Relaxed structures: B5PAs2Sb2

Films of B5PAs2Sb2 with (010) faces were cut to different thicknesses. Each has the bulk's composition, and bare surfaces. Indices refer to the conventional cell of the ordered crystal (Imm2). On the tetragonal axes of the simpler crystal in which P and As aren't told apart, (010) is of the type {100}. The in-plane lattice was held at the bulk's, and all atoms relaxed.

B5PAs2Sb2 (Imm2), relaxed in PBEsol:
{"group": "Imm2", "cell": {"a": 3.458, "b": 3.461, "c": 24.62}, "sites": [["As", "2b", 0, 0.5, 0.3948], ["As", "2b", 0, 0.5, 0.6007], ["B", "2a", 0, 0, 0.1479], ["B", "2a", 0, 0, 0.3466], ["B", "2a", 0, 0, 0.5536], ["B", "2a", 0, 0, 0.7602], ["B", "2a", 0, 0, 0.9418], ["P", "2b", 0, 0.5, 0.8029], ["Sb", "2b", 0, 0.5, 0.2037], ["Sb", "2b", 0, 0.5, 0.9977]]}

The (010) surface of B5PAs2Sb2 (Imm2), 3.5 Å film, relaxed in r2SCAN:
20
Lattice="3.4737 0 0 0 24.7293 0 0 0 14.7304" pbc="T T F"
Sb 1.737 13.351 5.449
As 1.737 2.184 6.019
B 1.737 11.27 6.353
Sb 1.737 17.095 6.403
As 0 10.37 6.63
B 0 13.86 6.924
B 0 18.187 7.029
B 0 8.455 7.105
B 0 2.706 7.314
P 1.737 7.621 7.325
B 1.737 15.071 7.416
P 0 19.985 7.405
B 1.737 20.82 7.626
B 1.737 5.822 7.701
B 1.737 1.495 7.806
As 1.737 22.734 8.1
Sb 0 4.731 8.328
B 0 23.635 8.377
As 0 14.549 8.711
Sb 0 0.986 9.281

The (010) surface of B5PAs2Sb2 (Imm2), 3.5 Å film, relaxed in PBEsol:
20
Lattice="3.4581 0 0 0 24.6196 0 0 0 14.7304" pbc="T T F"
Sb 1.729 13.3 5.553
As 1.729 2.173 5.87
B 1.729 11.255 6.503
Sb 1.729 16.977 6.517
As 0 10.357 6.768
B 0 13.848 7.05
B 0 18.084 7.099
B 0 2.629 7.237
B 0 8.425 7.153
P 1.729 7.587 7.329
P 0 19.896 7.402
B 1.729 14.939 7.494
B 1.729 5.774 7.631
B 1.729 20.735 7.578
B 1.729 1.538 7.68
As 1.729 22.667 7.963
Sb 0 4.667 8.213
B 0 23.564 8.227
As 0 14.483 8.86
Sb 0 0.99 9.177

The (010) surface of B5PAs2Sb2 (Imm2), 5.2 Å film, relaxed in r2SCAN:
30
Lattice="3.4737 0 0 0 24.7293 0 0 0 16.4607" pbc="T T F"
As 1.737 2.436 6.308
Sb 1.737 17.586 6.258
As 1.737 22.209 6.296
P 1.737 7.427 6.448
Sb 1.737 12.363 6.419
B 0 3.418 6.788
B 0 23.195 6.756
B 0 8.298 6.859
B 0 18.617 7.231
B 0 13.377 7.386
Sb 0 0.12 8.23
B 1.737 1.522 8.23
Sb 0 5.077 8.23
B 1.737 6.53 8.23
As 0 9.805 8.23
B 1.737 10.882 8.23
As 0 15.242 8.23
B 1.737 16.288 8.23
P 0 20.205 8.23
B 1.737 21.236 8.23
B 0 13.377 9.075
B 0 18.617 9.23
B 0 8.298 9.602
B 0 3.418 9.673
B 0 23.195 9.705
P 1.737 7.427 10.013
Sb 1.737 12.363 10.041
As 1.737 2.436 10.153
Sb 1.737 17.586 10.202
As 1.737 22.209 10.165

The (010) surface of B5PAs2Sb2 (Imm2), 5.2 Å film, relaxed in PBEsol:
30
Lattice="3.4581 0 0 0 24.6196 0 0 0 16.4607" pbc="T T F"
As 1.729 2.421 6.306
Sb 1.729 17.505 6.261
As 1.729 22.101 6.298
P 1.729 7.395 6.445
Sb 1.729 12.304 6.422
B 0 3.39 6.821
B 0 23.08 6.78
B 0 8.252 6.876
B 0 18.518 7.263
B 0 13.323 7.385
Sb 0 0.124 8.23
B 1.729 1.537 8.23
Sb 0 5.069 8.23
B 1.729 6.519 8.23
As 0 9.77 8.23
B 1.729 10.843 8.23
As 0 15.185 8.23
B 1.729 16.233 8.23
P 0 20.131 8.23
B 1.729 21.15 8.23
B 0 13.323 9.076
B 0 18.518 9.197
B 0 3.39 9.639
B 0 8.252 9.585
B 0 23.08 9.681
P 1.729 7.395 10.016
Sb 1.729 12.304 10.039
As 1.729 2.421 10.154
Sb 1.729 17.505 10.2
As 1.729 22.101 10.163

The (010) surface of B5PAs2Sb2 (Imm2), 6.9 Å film, relaxed in r2SCAN:
40
Lattice="3.4737 0 0 0 24.7293 0 0 0 18.1911" pbc="T T F"
As 1.737 2.355 5.965
P 1.737 7.784 6.216
Sb 1.737 12.623 6.349
B 0 3.387 6.36
As 1.737 21.751 6.576
B 0 8.646 6.712
Sb 1.737 17.355 6.667
B 0 22.816 6.852
B 0 13.657 7.205
B 0 18.471 7.421
Sb 0 5.148 7.669
B 1.737 6.518 7.747
B 1.737 1.334 7.823
Sb 0 24.712 7.956
As 0 10.052 8.136
B 1.737 11.187 8.24
B 1.737 20.909 8.548
As 0 14.975 8.706
B 1.737 16.124 8.692
P 0 19.853 8.706
As 1.737 2.61 9.485
B 0 3.759 9.499
P 1.737 7.489 9.485
B 0 8.545 9.644
B 0 23.551 9.951
As 1.737 22.417 10.055
Sb 1.737 12.348 10.235
B 0 13.698 10.369
B 0 18.882 10.444
Sb 1.737 17.512 10.522
B 1.737 6.106 10.77
B 1.737 1.293 10.986
B 1.737 10.451 11.339
Sb 0 4.99 11.525
B 1.737 21.01 11.479
As 0 9.386 11.615
Sb 0 0.259 11.842
B 1.737 15.752 11.831
P 0 20.149 11.975
As 0 14.72 12.226

The (010) surface of B5PAs2Sb2 (Imm2), 6.9 Å film, relaxed in PBEsol:
40
Lattice="3.4581 0 0 0 24.6196 0 0 0 18.1911" pbc="T T F"
As 1.729 2.312 5.884
P 1.729 7.827 6.153
B 0 3.342 6.28
Sb 1.729 12.635 6.396
B 0 8.663 6.669
As 1.729 21.561 6.661
Sb 1.729 17.241 6.789
B 0 22.632 6.907
B 0 13.644 7.295
Sb 0 5.132 7.534
B 0 18.365 7.548
B 1.729 6.508 7.619
B 1.729 1.31 7.735
Sb 0 24.573 7.911
As 0 10.049 8.107
B 1.729 11.182 8.255
B 1.729 20.797 8.651
As 0 14.913 8.828
B 1.729 16.072 8.83
P 0 19.747 8.826
As 1.729 2.604 9.363
B 0 3.762 9.362
P 1.729 7.438 9.365
B 0 8.487 9.54
B 0 23.492 9.936
As 1.729 22.359 10.084
Sb 1.729 12.263 10.28
B 0 13.62 10.456
B 1.729 6.055 10.643
B 0 18.818 10.572
Sb 1.729 17.442 10.657
B 1.729 1.334 10.896
B 1.729 10.322 11.284
Sb 0 4.931 11.402
As 0 9.251 11.53
B 1.729 20.973 11.522
Sb 0 0.325 11.795
B 1.729 15.652 11.911
P 0 20.137 12.038
As 0 14.622 12.307
